Relaxed structures: RuIr2

In RuIr2, every Ru atom was replaced by Ni, Cu or Rh. Each began in the structure of RuIr2, and the atoms and the lattice relaxed within its symmetry.

RuIr2 (P-3m1), relaxed in r2SCAN (our DFT code):
{"group": "P-3m1", "cell": {"a": 2.703, "c": 6.628}, "sites": [["Ir", "2d", "1/3", "2/3", 0.3279], ["Ru", "1a", 0, 0, 0]]}

RuIr2 (P-3m1), relaxed in LDA (VASP):
{"group": "P-3m1", "cell": {"a": 2.686, "c": 6.582}, "sites": [["Ir", "2d", "1/3", "2/3", 0.3277], ["Ru", "1a", 0, 0, 0]]}

RuIr2 (P-3m1), relaxed in vdW-DF3-opt1 (Quantum ESPRESSO):
{"group": "P-3m1", "cell": {"a": 2.704, "c": 6.627}, "sites": [["Ir", "2d", "1/3", "2/3", 0.3277], ["Ru", "1a", 0, 0, 0]]}

RuIr2 (P-3m1), relaxed in r2SCAN+rVV10 (our DFT code):
{"group": "P-3m1", "cell": {"a": 2.695, "c": 6.609}, "sites": [["Ir", "2d", "1/3", "2/3", 0.3281], ["Ru", "1a", 0, 0, 0]]}

RuIr2 (P-3m1), relaxed in HSE06 (our DFT code):
{"group": "P-3m1", "cell": {"a": 2.689, "c": 6.581}, "sites": [["Ir", "2d", "1/3", "2/3", 0.3272], ["Ru", "1a", 0, 0, 0]]}

NiIr2 (P-3m1), spin-polarized, relaxed in r2SCAN (our DFT code):
{"group": "P-3m1", "cell": {"a": 2.68, "c": 6.356}, "sites": [["Ir", "2d", "1/3", "2/3", 0.3242], ["Ni", "1a", 0, 0, 0]]}

NiIr2 (P-3m1), spin-polarized, relaxed in PBEsol (our DFT code):
{"group": "P-3m1", "cell": {"a": 2.669, "c": 6.322}, "sites": [["Ir", "2d", "1/3", "2/3", 0.3246], ["Ni", "1a", 0, 0, 0]]}

NiIr2 (P-3m1), spin-polarized, relaxed in r2SCAN+rVV10 (our DFT code):
{"group": "P-3m1", "cell": {"a": 2.672, "c": 6.332}, "sites": [["Ir", "2d", "1/3", "2/3", 0.3241], ["Ni", "1a", 0, 0, 0]]}

NiIr2 (P-3m1), spin-polarized, relaxed in HSE06 (our DFT code):
{"group": "P-3m1", "cell": {"a": 2.68, "c": 6.467}, "sites": [["Ir", "2d", "1/3", "2/3", 0.328], ["Ni", "1a", 0, 0, 0]]}

CuIr2 (P-3m1), relaxed in PBEsol (our DFT code):
{"group": "P-3m1", "cell": {"a": 2.681, "c": 6.428}, "sites": [["Cu", "1a", 0, 0, 0], ["Ir", "2d", "1/3", "2/3", 0.3304]]}

CuIr2 (P-3m1), relaxed in LDA (VASP):
{"group": "P-3m1", "cell": {"a": 2.675, "c": 6.389}, "sites": [["Cu", "1a", 0, 0, 0], ["Ir", "2d", "1/3", "2/3", 0.3293]]}

CuIr2 (P-3m1), relaxed in vdW-DF3-opt1 (Quantum ESPRESSO):
{"group": "P-3m1", "cell": {"a": 2.693, "c": 6.441}, "sites": [["Cu", "1a", 0, 0, 0], ["Ir", "2d", "1/3", "2/3", 0.3297]]}

CuIr2 (P-3m1), relaxed in r2SCAN+rVV10 (our DFT code):
{"group": "P-3m1", "cell": {"a": 2.684, "c": 6.425}, "sites": [["Cu", "1a", 0, 0, 0], ["Ir", "2d", "1/3", "2/3", 0.33]]}

CuIr2 (P-3m1), relaxed in HSE06 (our DFT code):
{"group": "P-3m1", "cell": {"a": 2.679, "c": 6.49}, "sites": [["Cu", "1a", 0, 0, 0], ["Ir", "2d", "1/3", "2/3", 0.3332]]}

RhIr2 (P-3m1), relaxed in r2SCAN+rVV10 (our DFT code):
{"group": "P-3m1", "cell": {"a": 2.699, "c": 6.616}, "sites": [["Ir", "2d", "1/3", "2/3", 0.3337], ["Rh", "1a", 0, 0, 0]]}

RhIr2 (P-3m1), relaxed in HSE06 (our DFT code):
{"group": "P-3m1", "cell": {"a": 2.693, "c": 6.593}, "sites": [["Ir", "2d", "1/3", "2/3", 0.3339], ["Rh", "1a", 0, 0, 0]]}

NiIr2 (P-3m1), held on the lattice of RuIr2, spin-polarized, relaxed in r2SCAN (our DFT code):
{"group": "P-3m1", "cell": {"a": 2.703, "c": 6.628}, "sites": [["Ir", "2d", "1/3", "2/3", 0.3266], ["Ni", "1a", 0, 0, 0]]}

NiIr2 (P-3m1), held on the lattice of RuIr2, spin-polarized, relaxed in r2SCAN+rVV10 (our DFT code):
{"group": "P-3m1", "cell": {"a": 2.695, "c": 6.609}, "sites": [["Ir", "2d", "1/3", "2/3", 0.3265], ["Ni", "1a", 0, 0, 0]]}

NiIr2 (P-3m1), held on the lattice of RuIr2, spin-polarized, relaxed in HSE06 (our DFT code):
{"group": "P-3m1", "cell": {"a": 2.689, "c": 6.581}, "sites": [["Ir", "2d", "1/3", "2/3", 0.3293], ["Ni", "1a", 0, 0, 0]]}
